Crystal record: Ca3STe2 (P63/mmc)

The starting structure is a calculated one from the Alexandria database (agm005835353).

We optimised the atoms and lattice with plane-wave HSE06 in our DFT code, keeping the symmetry. For comparison we relaxed it with r2SCAN (our DFT code), r2SCAN+SOC (our DFT code) and the machine-learned potential PET-OMat-S.

Computing times, on virtual CPUs of a shared AMD EPYC server
Method | k-points | One run
HSE06 (our DFT code) | 7×7×1 | 30 s on 4 CPUs
HSE06 (VASP) | 4×4×1 | not given
r2SCAN (our DFT code) | 7×7×1 | 38 s on 1 CPU
r2SCAN+SOC (our DFT code) | 7×7×1 | 41 s on 2 CPUs
sX-LDA (VASP) | 4×4×1 | not given
PET-OMat-S | n/a | under 1 s on 1 CPU
One run is the wall time to compute the 12-atom cell from scratch, at fixed geometry with those k-points, plus any analysis of its bands, orbitals and charges, which differs between methods. Semilocal runs correct the energies, forces and stresses of HSE06 (VASP) for a coarse k-mesh, and a single run's time leaves them out.

The formation energy's elemental references include the S8 molecule.

The crystal is hexagonal (P63/mmc). Its primitive cell in POSCAR format:
Ca3STe2
1.0
4.2943 0 0
-2.1472 3.719 0
0 0 22.0693
S Ca Te
2 6 4
Direct
0 0 0.25
0 0 0.75
0 0 0
0 0 0.5
0.3333 0.6667 0.1734
0.6667 0.3333 0.8266
0.6667 0.3333 0.6734
0.3333 0.6667 0.3266
0.3333 0.6667 0.5866
0.6667 0.3333 0.4134
0.6667 0.3333 0.0866
0.3333 0.6667 0.9134

At 0 K, PBEsol in our DFT code finds no imaginary vibration at the zone centre.

Property | Method and value
Band gap (eV) | HSE06 gives 2.39, r2SCAN gives 1.98, r2SCAN+SOC gives 1.72
Formation energy (eV/atom) | HSE06 gives −1.909, r2SCAN gives −2.010, r2SCAN+SOC gives −2.004, PET-OMat-S gives −1.730
Volume per atom (Å³) | HSE06 gives 29.37, r2SCAN gives 29.37, r2SCAN+SOC gives 29.36, PET-OMat-S gives 29.65
Bulk modulus (GPa) | PET-OMat-S gives 41
Harmonic-mean electron mass (m_e) | r2SCAN gives 0.471, r2SCAN+SOC gives 0.472
Harmonic-mean hole mass (m_e) | r2SCAN gives 0.39, r2SCAN+SOC gives 0.37
Shear modulus (GPa) | PET-OMat-S gives 22

In HSE06 the gap is indirect; the valence edge is mainly Te p; the conduction edge is mainly Ca d.